Computed properties of RuFe2ZnC (P4/mmm)

The starting structure is a calculated one from the Alexandria database (agm001620178).

How was it computed?
PBEsol: plane-wave DFT (VASP), gave the structure
MACE-MPA-0: machine-learned potential, relaxed for itself

Computing times, on virtual CPUs of a shared Intel Xeon server
Method | k-points | One run
PBEsol (VASP) | 10×10×9 | not given
r2SCAN (Quantum ESPRESSO) | 10×10×9 | 2.9 min on 16 CPUs
mBEEF (VASP) | 10×10×9 | not given
MACE-MPA-0 | n/a | under 1 s on 1 CPU
PBEsol+DMFT (w2dynamics) | 16×16×16 | not given
One run is the wall time to compute the 5-atom cell from scratch, at fixed geometry with those k-points, plus any analysis of its bands, orbitals and charges, which differs between methods. DMFT's k-points and times are for primitive cells, which can have fewer atoms, and one run covers its bands and all the iterations of its loop.

The formation energy's elemental references include diamond-cubic C. The anisotropy is the energy with the spins across an axis, as a mean over such directions, less that with them along it. Here that axis is the crystal's main axis of symmetry. It is the spin-orbit part alone, with no dipolar or shape energy, for a perfectly ordered crystal at 0 K, from the magnetic force theorem on a finer k-mesh than the one listed (in the first method, 17×17×16). In tests on 17 metals, PBEsol gave the measured sign for 16, but came within a factor of two for only 10. Bulk RuFe2ZnC was computed with parallel spins. At its relaxed geometry under PBEsol, the lower of two antiparallel starts ends about 50 meV per magnetic atom higher, and no other order was tried. The k-mesh alone can make changes of about 3% in the density of states, so its trend here is hardly resolved.

Where are the atoms?
Tetragonal, P4/mmm (No. 123), with a = 3.765 Å, c = 3.967 Å
C 1b (0, 0, 1/2)
Fe 2e (0, 1/2, 1/2)
Zn 1c (1/2, 1/2, 0)
Ru 1a (0, 0, 0)

What does the calculation predict?
Method | Formation energy (eV/atom) | Spin moment per atom (μB) | Volume per atom (Å³) | Magnetocrystalline anisotropy (positive for an easy axis), in meV/atom
PBEsol | 0.014 | 0.77 | 11.24 | 0.239
MACE-MPA-0 | 0.006 | n/a | 11.69 | n/a

It has no band gap in PBEsol, and the states at the Fermi level are mainly Fe d and Ru d. LDA in the program GPAW has no result, as it didn't converge within the allowed steps. The hybrid HSE06 in the program VASP has no result, as it failed a test of convergence. Dynamical mean-field theory (PBEsol+DMFT in w2dynamics; U = 6.6 eV and J = 0.82 eV on Fe d; U = 4.7 eV and J = 0.62 eV on Ru d) describes the paramagnet at 600 K. Such results depend on U and J. The paramagnet is a metal whose quasiparticles are damped, so its mass enhancement is rough. It has a mass enhancement of 3.6 and unscreened d moments of up to 1.4 μB.

What is known of its stability?
At 0 K, PBEsol finds no imaginary vibration at the zone centre, though MACE-MPA-0 finds a vibration that is very soft or unstable.